Relaxed structures: Sc2Zr2N3

The outermost plane of Zr on both faces of a (001) film of Sc2Zr2N3 was replaced by Ti, Sn or Hf. The film has 14 atoms in its cell. They relaxed, at the in-plane lattice that an earlier step gave it.

A (001) film of Sc2Zr2N3, about 11 Å thick (on the ordered crystal's own axes), relaxed in PBEsol:
14
Lattice="5.5384 -0.0003 0 -0.9315 3.0744 0 0 0 22.3992" pbc="T T F"
Zr 1.941 0.588 6.613
N 2.723 2.503 7.162
Sc 4.608 1.396 7.837
N 0.973 0.295 8.426
Sc 1.892 2.252 9.184
N 3.749 1.136 9.814
Zr 4.587 3.068 10.454
Zr 2.994 0.907 11.946
N 3.832 2.839 12.585
Sc 0.151 1.724 13.215
N 2.002 0.606 13.973
Sc 2.973 2.579 14.562
N 4.858 1.472 15.238
Zr 1.033 0.313 15.786

A (001) film of Sc2Zr2N3, about 11 Å thick (on the ordered crystal's own axes), with Ti for the outermost Zr, spin-polarized, relaxed in PBEsol:
14
Lattice="5.5384 -0.0003 0 -0.9315 3.0744 0 0 0 22.1723" pbc="T T F"
Ti 2.012 0.61 6.72
N 2.664 2.485 7.036
Sc 4.591 1.391 7.724
N 0.962 0.291 8.3
Sc 1.887 2.25 9.104
N 3.74 1.133 9.702
Zr 4.581 3.066 10.337
Zr 3 0.909 11.835
N 3.842 2.842 12.47
Sc 0.156 1.725 13.068
N 2.012 0.61 13.872
Sc 2.99 2.584 14.448
N 4.917 1.49 15.136
Ti 0.962 0.292 15.452

A (001) film of Sc2Zr2N3, about 11 Å thick (on the ordered crystal's own axes), with Sn for the outermost Zr, relaxed in PBEsol:
14
Lattice="5.5384 -0.0003 0 -0.9315 3.0744 0 0 0 22.1723" pbc="T T F"
Sn 2.061 0.625 6.287
N 2.878 2.55 7.055
Sc 4.665 1.413 7.774
N 0.99 0.3 8.309
Sc 1.924 2.261 8.992
N 3.763 1.14 9.665
Zr 0.003 0.001 10.399
Zr 2.971 0.9 11.773
N 3.819 2.835 12.507
Sc 0.119 1.714 13.181
N 1.984 0.601 13.863
Sc 2.917 2.562 14.398
N 4.704 1.425 15.117
Sn 0.913 0.277 15.885

A (001) film of Sc2Zr2N3, about 11 Å thick (on the ordered crystal's own axes), with Hf for the outermost Zr, relaxed in PBEsol:
14
Lattice="5.5384 -0.0003 0 -0.9315 3.0744 0 0 0 22.1723" pbc="T T F"
Hf 1.921 0.582 6.524
N 2.686 2.492 7.037
Sc 4.602 1.394 7.715
N 0.967 0.293 8.307
Sc 1.887 2.25 9.09
N 3.743 1.134 9.696
Zr 4.581 3.066 10.339
Zr 3 0.909 11.833
N 3.838 2.841 12.477
Sc 0.156 1.726 13.082
N 2.007 0.608 13.865
Sc 2.979 2.581 14.457
N 4.895 1.483 15.135
Hf 1.054 0.319 15.649
